Relaxed structures: ZrSnS4

A uniaxial stress strained a sheet of ZrSnS4 in its plane, at right angles to a shortest lattice vector. Positive strain is tensile. The atoms and the rest of the lattice relaxed, so that the only stress is the imposed one.

A sheet of ZrSnS4, relaxed in rev-vdW-DF2 (CP2K):
6
Lattice="0 3.6755 0 -6.4537 0 0 0 0 15.9615" pbc="T T F"
S -2.224 0 6.503
S -5.392 1.838 6.498
Sn 0 0 7.981
Zr -3.227 1.838 7.981
S -4.23 0 9.458
S -1.062 1.838 9.463

A sheet of ZrSnS4, +0.8% uniaxial strain in its plane, at right angles to a shortest lattice vector, relaxed in r2SCAN (VASP):
6
Lattice="0 3.6635 0 -6.493 0 0 0 0 15.9615" pbc="T T F"
S -2.192 0 6.533
S -5.449 1.832 6.535
Sn 0 0 7.981
Zr -3.246 1.832 7.981
S -4.301 0 9.428
S -1.044 1.832 9.426

A sheet of ZrSnS4, +0.8% uniaxial strain in its plane, at right angles to a shortest lattice vector, relaxed in PBEsol (GPAW):
6
Lattice="0 3.6216 0 -6.4197 0 0 0 0 15.9615" pbc="T T F"
S -2.182 0 6.522
S -5.379 1.811 6.524
Sn 0 0 7.981
Zr -3.21 1.811 7.981
S -4.237 0 9.439
S -1.04 1.811 9.437

A sheet of ZrSnS4, +0.8% uniaxial strain in its plane, at right angles to a shortest lattice vector, relaxed in rev-vdW-DF2 (CP2K):
6
Lattice="0 3.6705 0 -6.5054 0 0 0 0 15.9615" pbc="T T F"
S -2.24 0 6.509
S -5.433 1.835 6.504
Sn 0 0 7.981
Zr -3.253 1.835 7.981
S -4.266 0 9.453
S -1.073 1.835 9.457

A sheet of ZrSnS4, +1.6% uniaxial strain in its plane, at right angles to a shortest lattice vector, relaxed in r2SCAN (VASP):
6
Lattice="0 3.6581 0 -6.5445 0 0 0 0 15.9615" pbc="T T F"
S -2.207 0 6.539
S -5.491 1.829 6.541
Sn 0 0 7.981
Zr -3.272 1.829 7.981
S -4.337 0 9.422
S -1.054 1.829 9.42

A sheet of ZrSnS4, +1.6% uniaxial strain in its plane, at right angles to a shortest lattice vector, relaxed in PBEsol (GPAW):
6
Lattice="0 3.6168 0 -6.4707 0 0 0 0 15.9615" pbc="T T F"
S -2.197 0 6.528
S -5.42 1.808 6.53
Sn 0 0 7.981
Zr -3.235 1.808 7.981
S -4.274 0 9.433
S -1.051 1.808 9.431

A sheet of ZrSnS4, +1.6% uniaxial strain in its plane, at right angles to a shortest lattice vector, relaxed in rev-vdW-DF2 (CP2K):
6
Lattice="0 3.6658 0 -6.557 0 0 0 0 15.9615" pbc="T T F"
S -2.256 0 6.514
S -5.474 1.833 6.51
Sn 0 0 7.981
Zr -3.279 1.833 7.981
S -4.301 0 9.447
S -1.083 1.833 9.451

A sheet of ZrSnS4, +2.4% uniaxial strain in its plane, at right angles to a shortest lattice vector, relaxed in r2SCAN (VASP):
6
Lattice="0 3.6532 0 -6.5961 0 0 0 0 15.9615" pbc="T T F"
S -2.223 0 6.545
S -5.533 1.827 6.547
Sn 0 0 7.981
Zr -3.298 1.827 7.981
S -4.373 0 9.416
S -1.063 1.827 9.415

A sheet of ZrSnS4, +2.4% uniaxial strain in its plane, at right angles to a shortest lattice vector, relaxed in PBEsol (GPAW):
6
Lattice="0 3.6125 0 -6.5216 0 0 0 0 15.9615" pbc="T T F"
S -2.211 0 6.535
S -5.461 1.806 6.537
Sn 0 0 7.981
Zr -3.261 1.806 7.981
S -4.31 0 9.427
S -1.061 1.806 9.425

A sheet of ZrSnS4, +2.4% uniaxial strain in its plane, at right angles to a shortest lattice vector, relaxed in rev-vdW-DF2 (CP2K):
6
Lattice="0 3.6616 0 -6.6086 0 0 0 0 15.9615" pbc="T T F"
S -2.272 0 6.52
S -5.515 1.831 6.517
Sn 0 0 7.981
Zr -3.304 1.831 7.981
S -4.336 0 9.441
S -1.094 1.831 9.445

A sheet of ZrSnS4, +2.4% uniaxial strain in its plane, at right angles to a shortest lattice vector, other dimensions held, relaxed in r2SCAN (VASP):
6
Lattice="0 3.6692 0 -6.5961 0 0 0 0 15.9615" pbc="T T F"
S -2.224 0 6.549
S -5.533 1.835 6.55
Sn 0 0 7.981
Zr -3.298 1.835 7.981
S -4.372 0 9.412
S -1.063 1.835 9.412

A sheet of ZrSnS4, +2.4% uniaxial strain in its plane, at right angles to a shortest lattice vector, other dimensions held, relaxed in PBEsol (GPAW):
6
Lattice="0 3.6269 0 -6.5216 0 0 0 0 15.9615" pbc="T T F"
S -2.212 0 6.539
S -5.462 1.813 6.539
Sn 0 0 7.981
Zr -3.261 1.813 7.981
S -4.309 0 9.423
S -1.06 1.813 9.422

A sheet of ZrSnS4, +2.4% uniaxial strain in its plane, at right angles to a shortest lattice vector, other dimensions held, relaxed in rev-vdW-DF2 (CP2K):
6
Lattice="0 3.6756 0 -6.6086 0 0 0 0 15.9615" pbc="T T F"
S -2.273 0 6.524
S -5.515 1.838 6.519
Sn 0 0 7.981
Zr -3.304 1.838 7.981
S -4.336 0 9.438
S -1.093 1.838 9.443
